Relaxed structures from a DFT study of Er on In's site in ZnInGaO4 (R3m)

They can include metastable forms and reference structures, such as a clean host or a free molecule. Learned potentials proposed many of the starting structures, and made any amorphous part.

A periodic cell (1 Er, 9 Ga, 8 In, 36 O and 9 Zn atoms), relaxed in r2SCAN:
63
Lattice="-4.966 -8.6013 0 4.966 -8.6013 0 -1.6553 -4.7785 8.5883" pbc="T T T"
Zn -1.655 -14.341 0.011
Zn -3.307 -11.466 0.013
Zn -1.656 -8.607 0.013
Zn 1.659 -8.6 0.012
O -1.643 -12.42 0.549
O 1.65 -12.422 0.547
O 0.002 -9.571 0.549
O -1.653 -6.687 0.545
O -0.002 -3.828 0.545
O 0.008 -15.325 0.568
O -3.34 -9.541 0.577
O 3.344 -9.548 0.567
O 1.651 -6.687 0.558
Ga 0.005 -15.267 2.519
O -1.66 -14.331 2.476
O 1.67 -14.332 2.486
Ga -1.65 -12.424 2.526
Ga 1.657 -12.424 2.518
O -3.307 -11.482 2.475
O 0.003 -11.469 2.525
O 3.315 -11.481 2.486
Ga -3.287 -9.57 2.525
Ga 0.003 -9.561 2.527
Ga 3.293 -9.573 2.519
O -1.641 -8.596 2.474
O 1.65 -8.598 2.474
Ga -1.652 -6.689 2.517
Ga 1.656 -6.689 2.524
O 0.001 -5.734 2.521
Ga 0.001 -3.825 2.517
O 0.002 -17.204 2.7
O -3.3 -15.298 4.475
O -0.005 -15.167 4.452
O -4.959 -12.415 4.473
O -1.66 -12.431 4.48
O 1.66 -12.427 4.472
O -3.199 -9.621 4.455
O 3.201 -9.614 4.452
O 0.004 -9.549 4.481
O -1.659 -6.7 4.473
Er 0.002 -17.203 5.369
In 0.004 -11.471 5.536
In 0.003 -5.734 5.518
In -1.661 -14.317 5.576
In 1.658 -14.321 5.555
In -3.3 -11.483 5.573
In 3.301 -11.478 5.554
In -1.637 -8.602 5.574
In 1.638 -8.604 5.576
O -1.666 -16.24 6.59
O -3.327 -13.388 6.628
O 0.005 -13.368 6.632
O -4.97 -10.525 6.599
O -1.643 -10.519 6.619
O 1.649 -10.522 6.631
O -3.301 -7.635 6.599
O -0.001 -7.625 6.628
O -1.647 -4.782 6.594
Zn -1.652 -16.249 8.549
Zn -1.652 -4.781 8.54
Zn -4.963 -10.512 8.561
Zn -1.651 -10.516 8.581
Zn -3.311 -7.65 8.562

A periodic cell (1 Er, 9 Ga, 8 In, 36 O and 9 Zn atoms, charge +2), relaxed in r2SCAN:
63
Lattice="-4.966 -8.6013 0 4.966 -8.6013 0 -1.6553 -4.7785 8.5883" pbc="T T T"
Zn 1.649 -8.598 0.018
Zn 0.061 -11.523 0.135
Zn 1.64 -14.275 0.162
O -1.657 -12.439 0.514
O -0.013 -9.6 0.484
O -3.326 -9.537 0.532
O -1.657 -6.644 0.53
O -0.015 -15.317 0.565
O 1.756 -12.378 0.639
O 3.353 -9.549 0.556
O 1.618 -6.68 0.56
O 0.01 -3.823 0.552
O -1.632 -8.573 2.437
Ga -0.011 -15.253 2.495
O -1.677 -14.332 2.497
O 1.661 -14.339 2.487
Ga -1.643 -12.424 2.456
O -3.296 -11.477 2.493
O 0.014 -11.469 2.457
Ga -3.261 -9.567 2.456
Ga -0.008 -9.563 2.504
Ga 3.286 -9.573 2.484
O 1.629 -8.595 2.453
Ga -1.64 -6.67 2.536
Ga 1.657 -6.697 2.522
Ga 0.015 -3.799 2.515
Ga 1.688 -12.412 2.567
O 3.35 -11.474 2.586
O 0.029 -5.705 2.65
O 0.028 -17.193 2.703
O -1.594 -12.399 4.402
O -3.166 -9.645 4.431
O 3.194 -9.58 4.412
O -0.03 -15.131 4.463
O 1.619 -12.449 4.483
O -0.029 -9.571 4.455
O -1.659 -6.686 4.49
O -3.198 -15.352 4.562
O -4.938 -12.29 4.572
Er 0.085 -17.164 5.122
In -3.187 -11.505 5.426
In -1.64 -14.211 5.456
In -0.013 -11.472 5.542
In 3.22 -11.451 5.495
In 1.605 -8.686 5.539
In 0.014 -5.717 5.511
In 1.679 -14.312 5.6
In -1.616 -8.581 5.576
O -3.282 -13.351 6.581
O -0.036 -13.406 6.628
O 1.569 -10.568 6.609
O -1.702 -10.519 6.594
O -3.318 -7.651 6.556
O 0.053 -7.624 6.603
O -1.619 -4.72 6.586
O -0.637 -18.477 6.845
O -1.405 -17.15 6.848
Zn -3.278 -7.641 8.519
Zn -1.648 -4.77 8.53
Zn -3.298 -13.352 8.579
Zn -1.65 -10.494 8.556
Zn 1.629 -10.536 8.569
Zn 0.004 -7.643 8.572

A periodic cell (1 Er, 25 Ga, 24 In, 100 O and 25 Zn atoms), relaxed in r2SCAN:
175
Lattice="-8.2766 -4.7785 8.5883 0 9.557 8.5883 -8.2766 4.7785 -8.5883" pbc="T T T"
Ga -9.953 3.81 -6.054
Ga -6.598 3.81 -6.053
Ga -8.276 6.715 -6.054
O -8.276 4.778 -5.9
O -10.026 3.77 -4.121
O -6.528 3.769 -4.121
O -8.277 6.798 -4.121
Er -8.277 4.779 -3.182
In -13.248 1.909 -3.033
In -9.944 1.891 -3.019
In -6.611 1.89 -3.017
In -3.306 1.909 -3.034
In -11.612 4.779 -3.017
In -4.942 4.78 -3.017
In -9.945 7.667 -3.017
In -6.609 7.666 -3.018
In -8.277 10.519 -3.033
O -11.601 2.859 -1.966
O -8.277 2.853 -1.991
O -4.953 2.86 -1.966
O -9.946 5.742 -1.991
O -6.609 5.742 -1.991
O -8.277 8.617 -1.965
Zn -13.245 0 -0.002
Zn -11.588 2.866 -0.001
Zn -8.277 2.867 -0.027
Zn -4.964 2.866 0
Zn -9.932 5.734 -0.028
Zn -6.621 5.735 -0.027
Zn -8.276 8.603 -0.001
O -13.245 1.91 0.557
O -9.931 1.91 0.555
O -6.622 1.91 0.555
O -3.307 1.91 0.557
O -11.589 4.781 0.554
O -8.277 4.779 0.55
O -4.965 4.781 0.555
O -9.935 7.646 0.554
O -6.619 7.646 0.555
O -8.277 10.516 0.557
Ga -11.582 -0.955 2.529
Ga -8.276 -0.957 2.526
Ga -4.969 -0.956 2.529
O -13.23 0.005 2.497
O -9.928 0.001 2.507
O -6.623 0.001 2.507
O -3.321 0.005 2.498
Ga -13.238 1.913 2.528
Ga -9.928 1.913 2.525
Ga -6.623 1.913 2.525
Ga -3.313 1.913 2.528
O -14.887 2.874 2.5
O -11.583 2.869 2.507
O -8.276 2.869 2.509
O -4.968 2.868 2.508
O -1.664 2.874 2.498
Ga -14.895 4.782 2.529
Ga -11.584 4.78 2.525
Ga -8.276 4.778 2.522
Ga -4.968 4.78 2.525
Ga -1.657 4.782 2.529
O -13.239 5.736 2.506
O -9.93 5.733 2.51
O -6.622 5.733 2.509
O -3.312 5.735 2.507
Ga -13.243 7.646 2.526
Ga -9.931 7.642 2.525
Ga -6.621 7.642 2.525
Ga -3.309 7.646 2.526
O -11.587 8.598 2.506
O -8.276 8.597 2.507
O -4.965 8.598 2.507
Ga -11.589 10.508 2.529
Ga -8.276 10.508 2.528
Ga -4.964 10.509 2.529
O -9.932 11.456 2.5
O -6.619 11.456 2.497
O -11.574 -0.957 4.482
O -8.277 -0.958 4.477
O -4.981 -0.957 4.482
O -13.241 1.913 4.48
O -9.93 1.911 4.476
O -6.623 1.911 4.477
O -3.313 1.913 4.479
O -14.893 4.792 4.482
O -11.588 4.781 4.476
O -8.277 4.779 4.476
O -4.966 4.781 4.477
O -1.661 4.792 4.482
O -13.245 7.647 4.477
O -9.935 7.645 4.477
O -6.62 7.644 4.476
O -3.309 7.647 4.477
O -11.597 10.502 4.482
O -8.277 10.51 4.48
O -4.958 10.502 4.482
In -8.277 -2.869 5.548
In -11.583 2.87 5.548
In -8.277 2.869 5.549
In -4.971 2.87 5.548
In -9.932 5.734 5.548
In -6.623 5.734 5.549
In -14.9 8.603 5.548
In -8.277 8.596 5.548
In -1.654 8.603 5.548
In -9.926 0 5.553
In -6.629 0 5.553
In -13.24 5.741 5.553
In -3.314 5.741 5.553
In -11.592 8.596 5.553
In -4.963 8.596 5.553
O -9.924 -1.915 6.618
O -6.63 -1.915 6.619
O -11.572 0.962 6.617
O -8.277 0.958 6.612
O -4.982 0.962 6.616
O -13.23 3.834 6.616
O -9.93 3.825 6.611
O -6.624 3.825 6.611
O -3.324 3.834 6.616
O -14.897 6.699 6.619
O -11.587 6.69 6.612
O -8.278 6.688 6.611
O -4.968 6.69 6.612
O -1.657 6.699 6.619
O -9.936 9.541 6.616
O -6.619 9.541 6.617
O -13.25 9.552 6.619
O -3.304 9.552 6.618
Zn -9.93 -1.914 8.586
Zn -6.622 -1.914 8.586
Zn -11.583 0.957 8.585
Zn -8.276 0.959 8.58
Zn -4.969 0.957 8.585
Zn -13.24 3.825 8.584
Zn -9.93 3.824 8.578
Zn -6.623 3.824 8.578
Zn -3.313 3.825 8.585
Zn -14.899 6.693 8.586
Zn -11.585 6.689 8.58
Zn -8.277 6.688 8.578
Zn -4.968 6.689 8.58
Zn -1.653 6.692 8.586
Zn -9.932 9.554 8.584
Zn -6.62 9.554 8.585
Zn -3.307 9.557 8.586
O -9.927 -0.001 9.146
O -6.626 -0.001 9.146
O -11.584 2.869 9.146
O -8.277 2.868 9.146
O -4.97 2.87 9.146
O -13.241 5.738 9.145
O -9.931 5.734 9.146
O -6.622 5.734 9.146
O -3.312 5.739 9.146
O -11.59 8.599 9.145
O -8.277 8.598 9.146
O -4.963 8.598 9.146
O -8.276 -2.893 9.169
O -14.92 8.615 9.168
O -1.632 8.614 9.169
O -8.275 0.956 11.1
Ga -8.276 2.867 11.115
O -9.93 3.823 11.097
O -6.621 3.823 11.098
Ga -9.931 5.734 11.114
Ga -6.621 5.734 11.115
O -11.586 6.689 11.099
O -8.276 6.689 11.097
O -4.965 6.689 11.1
O -8.277 2.868 13.066
O -9.932 5.734 13.066
O -6.622 5.735 13.066
O -8.277 4.779 15.192
Zn -8.276 4.779 17.149

A periodic cell (1 Er, 9 Ga, 8 In, 36 O and 9 Zn atoms), relaxed in HSE06:
63
Lattice="-4.966 -8.6013 0 4.966 -8.6013 0 -1.6553 -4.7785 8.5883" pbc="T T T"
Zn -3.31 -11.467 0.006
Zn -1.657 -8.603 0.006
Zn 1.655 -8.598 0.005
Zn 3.307 -5.736 0.005
O 1.65 -12.422 0.546
O -1.652 -6.687 0.549
O -0.001 -3.828 0.549
O 0.003 -15.321 0.577
O -1.646 -12.42 0.554
O 0 -9.568 0.554
O -3.336 -9.543 0.583
O 3.338 -9.546 0.576
O 1.65 -6.687 0.56
Ga 0.004 -15.266 2.522
O -1.661 -14.332 2.481
O 1.671 -14.332 2.49
Ga -1.65 -12.426 2.528
Ga 1.659 -12.426 2.52
O -3.307 -11.483 2.481
O 0.004 -11.47 2.527
O 3.316 -11.482 2.49
Ga -3.285 -9.572 2.528
Ga 0.004 -9.56 2.528
Ga 3.291 -9.572 2.522
O -1.64 -8.596 2.48
O 1.649 -8.598 2.48
Ga -1.649 -6.689 2.518
Ga 1.654 -6.689 2.524
O 0.002 -5.735 2.518
Ga 0.002 -3.828 2.518
O 0.004 -17.205 2.708
O -3.303 -15.296 4.473
O -0.002 -15.163 4.453
O -4.959 -12.418 4.471
O -1.657 -12.43 4.482
O 1.66 -12.427 4.476
O -3.196 -9.623 4.457
O 0.004 -9.552 4.482
O 3.199 -9.619 4.453
O -1.657 -6.699 4.472
Er 0.002 -17.203 5.384
In 0.004 -11.47 5.537
In 0.003 -5.735 5.516
In -1.664 -14.316 5.569
In 1.663 -14.319 5.552
In -3.299 -11.488 5.568
In 3.301 -11.483 5.552
In -1.632 -8.601 5.568
In 1.635 -8.602 5.569
O -1.681 -16.231 6.587
O -3.326 -13.388 6.613
O 0.005 -13.37 6.619
O -4.969 -10.544 6.597
O -1.644 -10.518 6.608
O 1.65 -10.52 6.619
O -3.284 -7.626 6.597
O 0 -7.626 6.613
O -1.646 -4.783 6.591
Zn -1.653 -4.78 8.547
Zn -1.657 -16.246 8.553
Zn -4.965 -10.516 8.566
Zn -1.652 -10.515 8.575
Zn -3.308 -7.646 8.567

A periodic cell (1 Er, 9 Ga, 8 In, 36 O and 9 Zn atoms, charge +2), relaxed in HSE06:
63
Lattice="-4.966 -8.6013 0 4.966 -8.6013 0 -1.6553 -4.7785 8.5883" pbc="T T T"
Zn 1.64 -8.597 0.006
Zn 1.636 -14.275 0.174
Zn 0.057 -11.527 0.15
O -1.659 -12.436 0.525
O -0.014 -9.602 0.492
O -3.325 -9.538 0.538
O -1.662 -6.652 0.538
O 0.011 -3.828 0.547
O -0.02 -15.31 0.573
O 1.752 -12.379 0.648
O 3.343 -9.546 0.56
O 1.621 -6.682 0.559
Ga -0.013 -15.252 2.491
O -1.678 -14.329 2.508
O 1.665 -14.344 2.494
Ga -1.644 -12.423 2.452
O -3.298 -11.476 2.499
O 0.015 -11.466 2.464
Ga -3.263 -9.566 2.456
Ga -0.008 -9.557 2.504
Ga 3.283 -9.576 2.478
O -1.635 -8.576 2.453
O 1.627 -8.59 2.463
Ga -1.632 -6.673 2.537
Ga 1.661 -6.694 2.514
Ga 0.02 -3.803 2.503
Ga 1.693 -12.415 2.567
O 3.358 -11.48 2.58
O 0.036 -5.705 2.646
O 0.026 -17.192 2.707
O -1.59 -12.395 4.398
O -3.164 -9.644 4.432
O 3.183 -9.593 4.403
O -0.027 -15.126 4.458
O 1.623 -12.448 4.48
O -0.031 -9.571 4.456
O -1.641 -6.677 4.49
O -3.192 -15.352 4.572
O -4.942 -12.284 4.581
Er 0.08 -17.163 5.135
In -1.637 -14.205 5.442
In -3.181 -11.506 5.417
In -0.012 -11.471 5.545
In 3.216 -11.453 5.493
In 1.6 -8.687 5.522
In 0.021 -5.715 5.527
In 1.684 -14.31 5.594
In -1.613 -8.579 5.573
O -3.275 -13.35 6.566
O -0.033 -13.406 6.61
O 1.567 -10.566 6.595
O -1.701 -10.519 6.586
O -3.293 -7.635 6.552
O 0.057 -7.628 6.593
O -1.62 -4.718 6.581
O -0.662 -18.474 6.853
O -1.414 -17.174 6.855
Zn -3.279 -7.642 8.523
Zn -1.651 -4.766 8.538
Zn -3.298 -13.356 8.573
Zn -1.657 -10.502 8.555
Zn 1.626 -10.529 8.563
Zn 0.002 -7.644 8.569

A periodic cell (1 Er, 9 Ga, 8 In, 36 O and 9 Zn atoms, charge +2), relaxed in DD-RSH-CAM:
63
Lattice="-4.966 -8.6013 0 4.966 -8.6013 0 -1.6553 -4.7785 8.5883" pbc="T T T"
Zn 1.639 -8.597 0.001
Zn 1.628 -14.274 0.199
Zn 0.057 -11.534 0.172
O -1.661 -12.437 0.543
O -0.012 -9.595 0.509
O -0.024 -15.311 0.596
O -3.323 -9.536 0.553
O 3.339 -9.545 0.576
O -1.658 -6.651 0.556
O 1.63 -6.682 0.56
O 0.014 -3.826 0.553
O 1.753 -12.38 0.657
O 0.017 -11.466 2.449
Ga -0.015 -15.257 2.504
O -1.68 -14.329 2.518
O 1.664 -14.344 2.487
Ga -1.646 -12.422 2.452
O -3.3 -11.474 2.505
Ga -3.265 -9.563 2.466
Ga -0.009 -9.554 2.504
Ga 3.281 -9.575 2.487
O -1.637 -8.577 2.463
O 1.626 -8.586 2.471
Ga -1.63 -6.674 2.543
Ga 1.66 -6.693 2.507
Ga 0.019 -3.803 2.5
Ga 1.697 -12.413 2.569
O 3.361 -11.479 2.567
O 0.04 -5.702 2.625
O 0.024 -17.195 2.706
O -1.582 -12.387 4.387
O -3.175 -9.64 4.439
O 3.185 -9.598 4.405
O -0.027 -15.139 4.462
O 1.626 -12.447 4.476
O -0.033 -9.572 4.453
O -1.631 -6.67 4.489
O -3.191 -15.355 4.573
O -4.944 -12.283 4.587
Er 0.074 -17.168 5.146
In -1.639 -14.192 5.412
In -3.171 -11.514 5.392
In -0.012 -11.471 5.541
In 3.213 -11.456 5.49
In 1.596 -8.691 5.506
In 0.025 -5.714 5.533
In 1.685 -14.309 5.582
In -1.611 -8.579 5.562
O -3.271 -13.348 6.55
O -3.282 -7.628 6.54
O -0.036 -13.404 6.589
O 1.565 -10.566 6.576
O -1.701 -10.523 6.57
O 0.056 -7.632 6.581
O -1.624 -4.721 6.574
O -0.686 -18.466 6.859
O -1.418 -17.199 6.86
Zn -3.274 -7.639 8.53
Zn -1.654 -4.765 8.545
Zn -3.295 -13.353 8.577
Zn -1.657 -10.503 8.551
Zn 1.633 -10.524 8.554
Zn 0.004 -7.643 8.57

A periodic cell (1 Er, 9 Ga, 8 In, 36 O and 9 Zn atoms), relaxed in DD-RSH-CAM:
63
Lattice="-4.966 -8.6013 0 4.966 -8.6013 0 -1.6553 -4.7785 8.5883" pbc="T T T"
Zn -3.31 -11.467 0.009
Zn -1.656 -8.602 0.009
Zn 1.655 -8.597 0.01
Zn 3.306 -5.737 0.009
O 0.002 -15.322 0.589
O -1.647 -12.42 0.564
O 1.65 -12.422 0.554
O 0 -9.567 0.564
O -3.335 -9.543 0.593
O 3.338 -9.544 0.588
O -1.651 -6.688 0.56
O 1.65 -6.687 0.57
O 0 -3.828 0.56
Ga 0.004 -15.264 2.526
O -1.662 -14.331 2.482
O 1.671 -14.332 2.489
Ga -1.651 -12.426 2.531
Ga 1.659 -12.426 2.521
O -3.307 -11.483 2.481
O 0.004 -11.47 2.524
O 3.316 -11.483 2.489
Ga -3.283 -9.572 2.531
Ga 0.004 -9.56 2.531
Ga 3.29 -9.573 2.526
O -1.64 -8.596 2.481
O 1.649 -8.597 2.481
Ga -1.648 -6.689 2.521
Ga 1.654 -6.689 2.526
O 0.002 -5.735 2.515
Ga 0.003 -3.829 2.521
O 0.004 -17.205 2.702
O -3.305 -15.295 4.47
O -0.001 -15.161 4.452
O -4.96 -12.421 4.469
O -1.656 -12.429 4.481
O 1.659 -12.426 4.474
O -3.194 -9.624 4.455
O 0.004 -9.554 4.481
O 3.197 -9.62 4.452
O -1.655 -6.697 4.469
Er 0.002 -17.203 5.39
In 1.664 -14.317 5.544
In 0.004 -11.471 5.533
In 3.3 -11.485 5.544
In 0.004 -5.735 5.513
In -1.665 -14.314 5.56
In -3.298 -11.49 5.559
In -1.631 -8.601 5.559
In 1.633 -8.603 5.56
O -1.694 -16.223 6.581
O -3.324 -13.387 6.601
O 0.004 -13.369 6.609
O -4.969 -10.559 6.592
O -1.644 -10.518 6.598
O 1.649 -10.52 6.609
O -3.271 -7.618 6.592
O 0 -7.629 6.601
O -1.648 -4.782 6.58
Zn -1.653 -4.78 8.549
Zn -1.659 -16.245 8.56
Zn -4.964 -10.519 8.574
Zn -1.652 -10.515 8.578
Zn -3.304 -7.644 8.574

A periodic cell (1 Er, 9 Ga, 8 In, 36 O and 9 Zn atoms, charge +1, net moment 1 μB), relaxed in DD-RSH-CAM:
63
Lattice="-4.966 -8.6013 0 4.966 -8.6013 0 -1.6553 -4.7785 8.5883" pbc="T T T"
Zn -3.308 -11.456 0.006
Zn -1.659 -8.604 0.022
Zn -1.649 -14.346 0.233
O 1.651 -12.422 0.548
O 0.001 -3.829 0.541
O 0.017 -15.333 0.611
O -1.641 -12.408 0.571
O 0.01 -9.569 0.572
O -3.344 -9.535 0.596
O 3.335 -9.548 0.585
O -1.665 -6.689 0.559
O 1.644 -6.709 0.577
O -1.659 -14.335 2.455
O 1.674 -14.318 2.518
Ga -1.657 -12.414 2.527
Ga 1.662 -12.423 2.503
O -3.305 -11.478 2.466
O 3.328 -11.489 2.527
Ga -3.287 -9.575 2.537
Ga 0.005 -9.561 2.524
Ga 3.294 -9.578 2.517
O -1.64 -8.599 2.499
O 1.66 -8.606 2.531
Ga -1.65 -6.689 2.524
Ga 1.641 -6.697 2.525
O 0 -5.744 2.487
Ga 0.024 -3.843 2.479
Ga 0.018 -15.275 2.556
O 0.01 -11.476 2.558
O -0.013 -17.22 2.738
O -4.894 -12.466 4.432
O -3.298 -15.26 4.457
O -0.006 -15.161 4.464
O -1.686 -12.456 4.464
O 1.669 -12.387 4.503
O 3.17 -9.656 4.502
O -3.197 -9.637 4.47
O 0.015 -9.563 4.492
O -1.646 -6.689 4.479
Er 0.005 -17.205 5.401
In 3.415 -11.558 5.375
In -0.052 -11.505 5.435
In 1.667 -14.319 5.549
In 1.631 -8.533 5.476
In 0.012 -5.746 5.534
In -1.665 -14.317 5.586
In -3.287 -11.494 5.578
In -1.632 -8.602 5.559
O -1.699 -16.231 6.566
O -3.324 -13.388 6.614
O 0.007 -13.353 6.59
O -5.005 -10.583 6.569
O -1.616 -10.532 6.591
O -3.279 -7.624 6.583
O 0.012 -7.638 6.595
O -1.649 -4.742 6.563
O 1.5 -10.416 6.739
Zn -1.658 -16.242 8.549
Zn -1.653 -4.78 8.543
Zn 0.001 -13.381 8.575
Zn -4.966 -10.526 8.568
Zn -1.656 -10.53 8.58
Zn -3.303 -7.645 8.563

A periodic cell (9 Ga, 9 In, 36 O and 9 Zn atoms), relaxed in DD-RSH-CAM:
63
Lattice="-4.966 -8.6013 0 4.966 -8.6013 0 -1.6553 -4.7785 8.5883" pbc="T T T"
Zn -1.658 -14.336 0.031
Zn -1.659 -8.6 0.004
O 0.008 -15.298 0.574
O -1.657 -12.412 0.572
O 1.65 -12.423 0.574
O -3.317 -9.555 0.576
O -0.002 -9.559 0.572
O 3.308 -9.555 0.575
O -1.659 -6.687 0.573
O 1.641 -6.695 0.57
O -0.005 -3.822 0.57
O -0.001 -17.205 2.525
Ga 0.002 -15.292 2.532
O -1.656 -14.336 2.481
O 1.657 -14.334 2.524
Ga -1.656 -12.422 2.535
Ga 1.655 -12.424 2.535
O -3.313 -11.469 2.514
O 0.002 -11.468 2.527
O 3.309 -11.469 2.519
Ga -3.311 -9.558 2.534
Ga 0.001 -9.558 2.533
Ga 3.309 -9.558 2.535
O -1.654 -8.602 2.515
O 1.656 -8.603 2.52
Ga -1.655 -6.69 2.534
Ga 1.651 -6.691 2.533
O -0.002 -5.733 2.519
Ga -0.003 -3.822 2.533
O -1.66 -18.159 4.486
O -3.307 -15.289 4.478
O -0.008 -15.285 4.477
O -4.97 -12.421 4.48
O -1.657 -12.43 4.48
O 1.653 -12.422 4.486
O -3.307 -9.557 4.481
O 0.001 -9.557 4.483
O -1.654 -6.693 4.482
In -0.001 -17.2 5.532
In 1.653 -14.335 5.537
In -3.315 -11.469 5.542
In -0.002 -11.465 5.547
In -1.655 -8.601 5.545
In 1.651 -8.598 5.549
In -0.002 -5.729 5.54
In -1.66 -14.333 5.55
In 3.306 -11.467 5.554
O -1.658 -16.245 6.591
O -3.315 -13.377 6.596
O -0.004 -13.376 6.591
O -4.968 -10.505 6.591
O -1.661 -10.513 6.589
O 1.653 -10.511 6.606
O -3.317 -7.642 6.589
O -0.002 -7.638 6.592
O -1.66 -4.781 6.591
Zn -0.001 -19.112 8.581
Zn -1.657 -16.245 8.579
Zn 1.65 -16.245 8.583
Zn -0.004 -13.38 8.582
Zn -1.662 -10.512 8.581
Zn -0.005 -7.642 8.587
Zn -1.659 -4.781 8.578

A periodic cell (1 Er, 9 Ga, 8 In, 36 O and 9 Zn atoms, charge +1, net moment 1 μB), relaxed in HSE06:
63
Lattice="-4.966 -8.6013 0 4.966 -8.6013 0 -1.6553 -4.7785 8.5883" pbc="T T T"
Zn -1.656 -8.603 0.006
Zn 1.665 -8.633 0
Zn -1.669 -14.334 0.13
O -1.637 -12.404 0.535
O 1.637 -6.709 0.539
O -0.004 -3.825 0.544
O 0.019 -15.328 0.58
O 1.66 -12.423 0.553
O 0.004 -9.57 0.554
O 3.341 -9.552 0.588
O -3.333 -9.538 0.588
O -1.655 -6.692 0.555
O -1.681 -14.328 2.31
Ga 0.04 -15.29 2.514
O 1.679 -14.325 2.507
Ga -1.65 -12.386 2.543
Ga 1.666 -12.42 2.526
O -3.302 -11.485 2.461
O 0.005 -11.47 2.517
O 3.318 -11.485 2.506
Ga -3.279 -9.573 2.528
Ga 0.008 -9.565 2.537
Ga 3.289 -9.583 2.536
O -1.628 -8.603 2.495
O 1.647 -8.601 2.482
Ga -1.645 -6.694 2.519
Ga 1.616 -6.716 2.548
O 0.007 -5.74 2.49
Ga 0.002 -3.829 2.518
O -0.001 -17.217 2.726
O -0.043 -15.144 4.418
O -3.279 -15.285 4.461
O -1.654 -12.462 4.465
O -4.956 -12.425 4.465
O 1.655 -12.397 4.502
O -3.191 -9.633 4.453
O 0.028 -9.572 4.509
O 3.172 -9.634 4.484
O -1.648 -6.697 4.466
Er 0 -17.205 5.368
In 1.663 -14.318 5.533
In 0.001 -5.73 5.52
In -1.666 -14.32 5.611
In -3.305 -11.493 5.563
In -0.007 -11.48 5.568
In 3.315 -11.492 5.574
In -1.632 -8.603 5.561
In 1.637 -8.595 5.599
O -1.672 -16.236 6.589
O -3.33 -13.387 6.614
O 0.008 -13.38 6.618
O -4.968 -10.538 6.589
O -1.651 -10.528 6.602
O -3.293 -7.62 6.575
O 0.001 -7.62 6.607
O -1.65 -4.785 6.589
O 1.641 -10.519 6.744
Zn -3.309 -7.642 8.55
Zn -1.656 -4.794 8.54
Zn -1.627 -16.241 8.553
Zn -4.952 -10.506 8.555
Zn -1.679 -10.502 8.569
Zn -0.02 -7.629 8.586
